Relaxed structures: MnFe6

A uniaxial stress strained MnFe6 along [010]. Positive strain is tensile. Indices refer to the conventional cell of the ordered crystal (C2/m). On the cubic axes of the simpler crystal in which Mn and Fe aren't told apart, [010] is of the type <110>. The atoms and the rest of the lattice relaxed, so that the only stress is the imposed one.

MnFe6 (C2/m), spin-polarized, not the ground state, relaxed in PBEsol (doubtful):
{"group": "C2/m", "cell": {"a": 10.56, "b": 2.412, "c": 5.927, "beta": 112.11}, "sites": [["Fe", "4i", 0.0713, 0.5, 0.7142], ["Fe", "4i", 0.1424, 0, 0.428], ["Fe", "4i", 0.2146, 0.5, 0.1414], ["Mn", "2a", 0, 0, 0]]}

MnFe6 (C2/m), spin-polarized, not the ground state, relaxed in r2SCAN (doubtful):
{"group": "C2/m", "cell": {"a": 12.245, "b": 2.484, "c": 6.399, "beta": 116.81}, "sites": [["Fe", "4i", 0.0712, 0.5, 0.7136], ["Fe", "4i", 0.1441, 0, 0.432], ["Fe", "4i", 0.2154, 0.5, 0.1426], ["Mn", "2a", 0, 0, 0]]}

MnFe6 (C2/m), spin-polarized, not the ground state, relaxed in HSE06 (doubtful):
{"group": "C2/m", "cell": {"a": 12.561, "b": 2.546, "c": 6.54, "beta": 117.0}, "sites": [["Fe", "4i", 0.0707, 0.5, 0.7147], ["Fe", "4i", 0.1438, 0, 0.4351], ["Fe", "4i", 0.218, 0.5, 0.1477], ["Mn", "2a", 0, 0, 0]]}

MnFe6 (C2/m), +1% uniaxial strain along [010], spin-polarized, not the ground state, relaxed in PBEsol (doubtful):
{"group": "C2/m", "cell": {"a": 10.504, "b": 2.436, "c": 5.92, "beta": 111.87}, "sites": [["Fe", "4i", 0.0712, 0.5, 0.7144], ["Fe", "4i", 0.1424, 0, 0.428], ["Fe", "4i", 0.2145, 0.5, 0.1416], ["Mn", "2a", 0, 0, 0]]}

MnFe6 (C2/m), +1% uniaxial strain along [010], spin-polarized, not the ground state, relaxed in r2SCAN (doubtful):
{"group": "C2/m", "cell": {"a": 12.176, "b": 2.509, "c": 6.39, "beta": 116.5}, "sites": [["Fe", "4i", 0.071, 0.5, 0.7133], ["Fe", "4i", 0.1441, 0, 0.4317], ["Fe", "4i", 0.2157, 0.5, 0.1426], ["Mn", "2a", 0, 0, 0]]}

MnFe6 (C2/m), +1% uniaxial strain along [010], spin-polarized, not the ground state, relaxed in HSE06 (doubtful):
{"group": "C2/m", "cell": {"a": 12.475, "b": 2.579, "c": 6.538, "beta": 116.83}, "sites": [["Fe", "4i", 0.0711, 0.5, 0.7159], ["Fe", "4i", 0.1435, 0, 0.4343], ["Fe", "4i", 0.2188, 0.5, 0.1487], ["Mn", "2a", 0, 0, 0]]}

MnFe6 (C2/m), +2% uniaxial strain along [010], spin-polarized, not the ground state, relaxed in PBEsol (doubtful):
{"group": "C2/m", "cell": {"a": 10.483, "b": 2.46, "c": 5.917, "beta": 111.75}, "sites": [["Fe", "4i", 0.0702, 0.5, 0.713], ["Fe", "4i", 0.1437, 0, 0.4269], ["Fe", "4i", 0.2139, 0.5, 0.1427], ["Mn", "2a", 0, 0, 0]]}

MnFe6 (C2/m), +2% uniaxial strain along [010], spin-polarized, not the ground state, relaxed in r2SCAN (doubtful):
{"group": "C2/m", "cell": {"a": 12.094, "b": 2.534, "c": 6.38, "beta": 116.13}, "sites": [["Fe", "4i", 0.0707, 0.5, 0.7129], ["Fe", "4i", 0.1442, 0, 0.4314], ["Fe", "4i", 0.216, 0.5, 0.1426], ["Mn", "2a", 0, 0, 0]]}

MnFe6 (C2/m), +2% uniaxial strain along [010], spin-polarized, not the ground state, relaxed in HSE06 (doubtful):
{"group": "C2/m", "cell": {"a": 12.411, "b": 2.605, "c": 6.537, "beta": 116.59}, "sites": [["Fe", "4i", 0.0715, 0.5, 0.7161], ["Fe", "4i", 0.143, 0, 0.433], ["Fe", "4i", 0.2191, 0.5, 0.1496], ["Mn", "2a", 0, 0, 0]]}

MnFe6 (C2/m), +3% uniaxial strain along [010], spin-polarized, not the ground state, relaxed in PBEsol (doubtful):
{"group": "C2/m", "cell": {"a": 10.497, "b": 2.484, "c": 5.926, "beta": 111.65}, "sites": [["Fe", "4i", 0.0695, 0.5, 0.7121], ["Fe", "4i", 0.1453, 0, 0.4264], ["Fe", "4i", 0.2124, 0.5, 0.1417], ["Mn", "2a", 0, 0, 0]]}

MnFe6 (C2/m), +3% uniaxial strain along [010], spin-polarized, not the ground state, relaxed in r2SCAN (doubtful):
{"group": "C2/m", "cell": {"a": 11.974, "b": 2.558, "c": 6.375, "beta": 115.67}, "sites": [["Fe", "4i", 0.0704, 0.5, 0.7129], ["Fe", "4i", 0.1442, 0, 0.4311], ["Fe", "4i", 0.2163, 0.5, 0.1428], ["Mn", "2a", 0, 0, 0]]}

MnFe6 (C2/m), +3% uniaxial strain along [010], spin-polarized, not the ground state, relaxed in HSE06 (doubtful):
{"group": "C2/m", "cell": {"a": 12.105, "b": 2.631, "c": 6.551, "beta": 115.11}, "sites": [["Fe", "4i", 0.0695, 0.5, 0.7115], ["Fe", "4i", 0.1441, 0, 0.427], ["Fe", "4i", 0.2185, 0.5, 0.1456], ["Mn", "2a", 0, 0, 0]]}

MnFe6 (C2/m), +3% uniaxial strain along [010], other dimensions held, spin-polarized, not the ground state, relaxed in PBEsol (doubtful):
{"group": "C2/m", "cell": {"a": 10.56, "b": 2.484, "c": 5.927, "beta": 112.11}, "sites": [["Fe", "4i", 0.0693, 0.5, 0.712], ["Fe", "4i", 0.1457, 0, 0.4263], ["Fe", "4i", 0.2122, 0.5, 0.1417], ["Mn", "2a", 0, 0, 0]]}

MnFe6 (C2/m), +3% uniaxial strain along [010], other dimensions held, spin-polarized, not the ground state, relaxed in r2SCAN (doubtful):
{"group": "C2/m", "cell": {"a": 12.246, "b": 2.558, "c": 6.399, "beta": 116.82}, "sites": [["Fe", "4i", 0.0704, 0.5, 0.7131], ["Fe", "4i", 0.1446, 0, 0.4326], ["Fe", "4i", 0.2163, 0.5, 0.1428], ["Mn", "2a", 0, 0, 0]]}

MnFe6 (C2/m), +3% uniaxial strain along [010], other dimensions held, spin-polarized, not the ground state, relaxed in HSE06 (doubtful):
{"group": "C2/m", "cell": {"a": 12.524, "b": 2.631, "c": 6.569, "beta": 117.39}, "sites": [["Fe", "4i", 0.0719, 0.5, 0.7171], ["Fe", "4i", 0.1432, 0, 0.4343], ["Fe", "4i", 0.2196, 0.5, 0.149], ["Mn", "2a", 0, 0, 0]]}
